Relaxed structures: InGaSe2

A uniaxial stress strained InGaSe2 along [11-20]. Positive strain is tensile. The atoms and the rest of the lattice relaxed, so that the only stress is the imposed one.

InGaSe2 (P3m1), relaxed in rev-vdW-DF2 (VASP):
{"group": "P3m1", "cell": {"a": 3.918, "c": 32.819}, "sites": [["Ga", "1a", 0, 0, 0.04], ["Ga", "1a", 0, 0, 0.4646], ["Ga", "1a", 0, 0, 0.5395], ["Ga", "1c", "2/3", "1/3", 0.7893], ["In", "1a", 0, 0, 0.9598], ["In", "1c", "2/3", "1/3", 0.2098], ["In", "1c", "2/3", "1/3", 0.2951], ["In", "1c", "2/3", "1/3", 0.7091], ["Se", "1b", "1/3", "2/3", 0.1682], ["Se", "1b", "1/3", "2/3", 0.3366], ["Se", "1b", "1/3", "2/3", 0.6675], ["Se", "1b", "1/3", "2/3", 0.8238], ["Se", "1c", "2/3", "1/3", 0.0744], ["Se", "1c", "2/3", "1/3", 0.4304], ["Se", "1c", "2/3", "1/3", 0.5736], ["Se", "1c", "2/3", "1/3", 0.9183]]}

InGaSe2 (P3m1), relaxed in PBEsol+D3(BJ) (SIESTA):
{"group": "P3m1", "cell": {"a": 3.853, "c": 31.459}, "sites": [["Ga", "1a", 0, 0, 0.0413], ["Ga", "1a", 0, 0, 0.4636], ["Ga", "1a", 0, 0, 0.5406], ["Ga", "1c", "2/3", "1/3", 0.7904], ["In", "1a", 0, 0, 0.9588], ["In", "1c", "2/3", "1/3", 0.2088], ["In", "1c", "2/3", "1/3", 0.2963], ["In", "1c", "2/3", "1/3", 0.708], ["Se", "1b", "1/3", "2/3", 0.1648], ["Se", "1b", "1/3", "2/3", 0.3401], ["Se", "1b", "1/3", "2/3", 0.6641], ["Se", "1b", "1/3", "2/3", 0.8267], ["Se", "1c", "2/3", "1/3", 0.0775], ["Se", "1c", "2/3", "1/3", 0.4275], ["Se", "1c", "2/3", "1/3", 0.5766], ["Se", "1c", "2/3", "1/3", 0.915]]}

InGaSe2 (P3m1), -3% uniaxial strain along [11-20], relaxed in rev-vdW-DF2 (VASP):
{"group": "Cm", "cell": {"a": 6.838, "b": 3.8, "c": 33.047, "beta": 90.03}, "sites": [["Ga", "2a", 0.0062, 0, 0.5351], ["Ga", "2a", 0.0063, 0, 0.4608], ["Ga", "2a", 0.0065, 0, 0.9603], ["Ga", "2a", 0.3291, 0, 0.2109], ["In", "2a", 0.0087, 0, 0.0399], ["In", "2a", 0.3311, 0, 0.7054], ["In", "2a", 0.3311, 0, 0.2905], ["In", "2a", 0.3313, 0, 0.7899], ["Se", "2a", 0.1589, 0.5, 0.6634], ["Se", "2a", 0.1591, 0.5, 0.3325], ["Se", "2a", 0.1593, 0.5, 0.1761], ["Se", "2a", 0.1593, 0.5, 0.832], ["Se", "2a", 0.3364, 0, 0.4263], ["Se", "2a", 0.3365, 0, 0.5697], ["Se", "2a", 0.3368, 0, 0.0818], ["Se", "2a", 0.3368, 0, 0.9255]]}

InGaSe2 (P3m1), -3% uniaxial strain along [11-20], relaxed in PBEsol+D3(BJ) (SIESTA):
{"group": "Cm", "cell": {"a": 6.73, "b": 3.738, "c": 31.686, "beta": 90.01}, "sites": [["Ga", "2a", 0.0069, 0, 0.5361], ["Ga", "2a", 0.0072, 0, 0.4597], ["Ga", "2a", 0.0077, 0, 0.9591], ["Ga", "2a", 0.3295, 0, 0.2099], ["In", "2a", 0.0098, 0, 0.0408], ["In", "2a", 0.3301, 0, 0.7041], ["In", "2a", 0.3305, 0, 0.7909], ["In", "2a", 0.3307, 0, 0.2916], ["Se", "2a", 0.1577, 0.5, 0.6598], ["Se", "2a", 0.1583, 0.5, 0.8353], ["Se", "2a", 0.1584, 0.5, 0.336], ["Se", "2a", 0.159, 0.5, 0.1732], ["Se", "2a", 0.3364, 0, 0.5726], ["Se", "2a", 0.3365, 0, 0.4233], ["Se", "2a", 0.3372, 0, 0.9224], ["Se", "2a", 0.3375, 0, 0.0851]]}

InGaSe2 (P3m1), -1.5% uniaxial strain along [11-20], relaxed in rev-vdW-DF2 (VASP):
{"group": "Cm", "cell": {"a": 6.812, "b": 3.859, "c": 32.936, "beta": 90.03}, "sites": [["Ga", "2a", 0.0026, 0, 0.4607], ["Ga", "2a", 0.0027, 0, 0.5353], ["Ga", "2a", 0.0035, 0, 0.9601], ["Ga", "2a", 0.3307, 0, 0.2108], ["In", "2a", 0.0059, 0, 0.04], ["In", "2a", 0.3319, 0, 0.2907], ["In", "2a", 0.3322, 0, 0.7051], ["In", "2a", 0.3323, 0, 0.79], ["Se", "2a", 0.1624, 0.5, 0.1762], ["Se", "2a", 0.1626, 0.5, 0.3325], ["Se", "2a", 0.1627, 0.5, 0.6634], ["Se", "2a", 0.163, 0.5, 0.8319], ["Se", "2a", 0.3344, 0, 0.4264], ["Se", "2a", 0.3346, 0, 0.5697], ["Se", "2a", 0.3354, 0, 0.9255], ["Se", "2a", 0.3365, 0, 0.0817]]}

InGaSe2 (P3m1), -1.5% uniaxial strain along [11-20], relaxed in PBEsol+D3(BJ) (SIESTA):
{"group": "Cm", "cell": {"a": 6.702, "b": 3.795, "c": 31.574, "beta": 90.02}, "sites": [["Ga", "2a", 0.0024, 0, 0.4595], ["Ga", "2a", 0.0026, 0, 0.5362], ["Ga", "2a", 0.0051, 0, 0.9589], ["Ga", "2a", 0.3312, 0, 0.2097], ["In", "2a", 0.006, 0, 0.041], ["In", "2a", 0.3312, 0, 0.2918], ["In", "2a", 0.3317, 0, 0.7039], ["In", "2a", 0.3326, 0, 0.7911], ["Se", "2a", 0.1618, 0.5, 0.3359], ["Se", "2a", 0.1621, 0.5, 0.6599], ["Se", "2a", 0.1625, 0.5, 0.1732], ["Se", "2a", 0.1632, 0.5, 0.8353], ["Se", "2a", 0.3338, 0, 0.4233], ["Se", "2a", 0.3341, 0, 0.5725], ["Se", "2a", 0.3365, 0, 0.9225], ["Se", "2a", 0.3365, 0, 0.0851]]}

InGaSe2 (P3m1), +1.5% uniaxial strain along [11-20], relaxed in rev-vdW-DF2 (VASP):
{"group": "Cm", "cell": {"a": 6.759, "b": 3.977, "c": 32.694, "beta": 90.03}, "sites": [["Ga", "2a", 0.0025, 0, 0.4604], ["Ga", "2a", 0.0027, 0, 0.5356], ["Ga", "2a", 0.0028, 0, 0.9598], ["Ga", "2a", 0.1643, 0.5, 0.2107], ["In", "2a", 0.0049, 0, 0.0403], ["In", "2a", 0.1656, 0.5, 0.2912], ["In", "2a", 0.1659, 0.5, 0.7047], ["In", "2a", 0.166, 0.5, 0.7903], ["Se", "2a", 0.1677, 0.5, 0.4265], ["Se", "2a", 0.168, 0.5, 0.5696], ["Se", "2a", 0.1681, 0.5, 0.9255], ["Se", "2a", 0.169, 0.5, 0.0816], ["Se", "2a", 0.3294, 0, 0.1763], ["Se", "2a", 0.3297, 0, 0.3325], ["Se", "2a", 0.3298, 0, 0.6633], ["Se", "2a", 0.3301, 0, 0.8317]]}

InGaSe2 (P3m1), +1.5% uniaxial strain along [11-20], relaxed in PBEsol+D3(BJ) (SIESTA):
{"group": "Cm", "cell": {"a": 6.646, "b": 3.911, "c": 31.332, "beta": 90.0}, "sites": [["Ga", "2a", 0.0039, 0, 0.5408], ["Ga", "2a", 0.004, 0, 0.4635], ["Ga", "2a", 0.0044, 0, 0.0415], ["Ga", "2a", 0.1629, 0.5, 0.7906], ["In", "2a", 0.0051, 0, 0.9587], ["In", "2a", 0.1639, 0.5, 0.7078], ["In", "2a", 0.1658, 0.5, 0.2964], ["In", "2a", 0.166, 0.5, 0.2085], ["Se", "2a", 0.1687, 0.5, 0.5766], ["Se", "2a", 0.1688, 0.5, 0.4276], ["Se", "2a", 0.1689, 0.5, 0.915], ["Se", "2a", 0.1693, 0.5, 0.0776], ["Se", "2a", 0.3277, 0, 0.6641], ["Se", "2a", 0.3278, 0, 0.8267], ["Se", "2a", 0.3296, 0, 0.34], ["Se", "2a", 0.3298, 0, 0.1647]]}

InGaSe2 (P3m1), +3% uniaxial strain along [11-20], relaxed in rev-vdW-DF2 (VASP):
{"group": "Cm", "cell": {"a": 6.732, "b": 4.035, "c": 32.539, "beta": 90.01}, "sites": [["Ga", "2a", 0.0092, 0, 0.9595], ["Ga", "2a", 0.01, 0, 0.5358], ["Ga", "2a", 0.01, 0, 0.4602], ["Ga", "2a", 0.1603, 0.5, 0.2105], ["In", "2a", 0.0105, 0, 0.0405], ["In", "2a", 0.1605, 0.5, 0.7045], ["In", "2a", 0.1607, 0.5, 0.7905], ["In", "2a", 0.162, 0.5, 0.2914], ["Se", "2a", 0.172, 0.5, 0.0816], ["Se", "2a", 0.1729, 0.5, 0.9254], ["Se", "2a", 0.1735, 0.5, 0.4264], ["Se", "2a", 0.1735, 0.5, 0.5697], ["Se", "2a", 0.322, 0, 0.6633], ["Se", "2a", 0.3222, 0, 0.8317], ["Se", "2a", 0.3234, 0, 0.3326], ["Se", "2a", 0.324, 0, 0.1763]]}

InGaSe2 (P3m1), +3% uniaxial strain along [11-20], relaxed in PBEsol+D3(BJ) (SIESTA):
{"group": "Cm", "cell": {"a": 6.616, "b": 3.969, "c": 31.2, "beta": 90.02}, "sites": [["Ga", "2a", 0.008, 0, 0.5367], ["Ga", "2a", 0.0081, 0, 0.459], ["Ga", "2a", 0.0091, 0, 0.9584], ["Ga", "2a", 0.16, 0.5, 0.2092], ["In", "2a", 0.0109, 0, 0.0416], ["In", "2a", 0.162, 0.5, 0.2924], ["In", "2a", 0.1634, 0.5, 0.7034], ["In", "2a", 0.1639, 0.5, 0.7917], ["Se", "2a", 0.1709, 0.5, 0.4234], ["Se", "2a", 0.1711, 0.5, 0.5724], ["Se", "2a", 0.1719, 0.5, 0.085], ["Se", "2a", 0.1721, 0.5, 0.9224], ["Se", "2a", 0.3229, 0, 0.3359], ["Se", "2a", 0.323, 0, 0.1732], ["Se", "2a", 0.3243, 0, 0.66], ["Se", "2a", 0.325, 0, 0.8353]]}

InGaSe2 (P3m1), +3% uniaxial strain along [11-20], other dimensions held, relaxed in rev-vdW-DF2 (VASP):
{"group": "Cm", "cell": {"a": 6.786, "b": 4.035, "c": 32.82, "beta": 90.0}, "sites": [["Ga", "2a", 0.0058, 0, 0.4644], ["Ga", "2a", 0.0061, 0, 0.5395], ["Ga", "2a", 0.0061, 0, 0.0401], ["Ga", "2a", 0.1621, 0.5, 0.7894], ["In", "2a", 0.0071, 0, 0.9596], ["In", "2a", 0.1638, 0.5, 0.709], ["In", "2a", 0.164, 0.5, 0.2952], ["In", "2a", 0.1641, 0.5, 0.2097], ["Se", "2a", 0.1698, 0.5, 0.9191], ["Se", "2a", 0.1702, 0.5, 0.4309], ["Se", "2a", 0.1704, 0.5, 0.5729], ["Se", "2a", 0.1707, 0.5, 0.0738], ["Se", "2a", 0.3264, 0, 0.6684], ["Se", "2a", 0.3266, 0, 0.3358], ["Se", "2a", 0.3267, 0, 0.8232], ["Se", "2a", 0.3268, 0, 0.169]]}

InGaSe2 (P3m1), +3% uniaxial strain along [11-20], other dimensions held, relaxed in PBEsol+D3(BJ) (SIESTA):
{"group": "Cm", "cell": {"a": 6.674, "b": 3.969, "c": 31.456, "beta": 90.0}, "sites": [["Ga", "2a", 0.0045, 0, 0.0413], ["Ga", "2a", 0.0087, 0, 0.4635], ["Ga", "2a", 0.0088, 0, 0.5407], ["Ga", "2a", 0.1621, 0.5, 0.7906], ["In", "2a", 0.0065, 0, 0.9586], ["In", "2a", 0.1622, 0.5, 0.2085], ["In", "2a", 0.1634, 0.5, 0.2964], ["In", "2a", 0.1644, 0.5, 0.7079], ["Se", "2a", 0.1686, 0.5, 0.077], ["Se", "2a", 0.1689, 0.5, 0.9156], ["Se", "2a", 0.1726, 0.5, 0.428], ["Se", "2a", 0.1726, 0.5, 0.576], ["Se", "2a", 0.3246, 0, 0.1654], ["Se", "2a", 0.3258, 0, 0.3393], ["Se", "2a", 0.3261, 0, 0.8263], ["Se", "2a", 0.3268, 0, 0.6649]]}
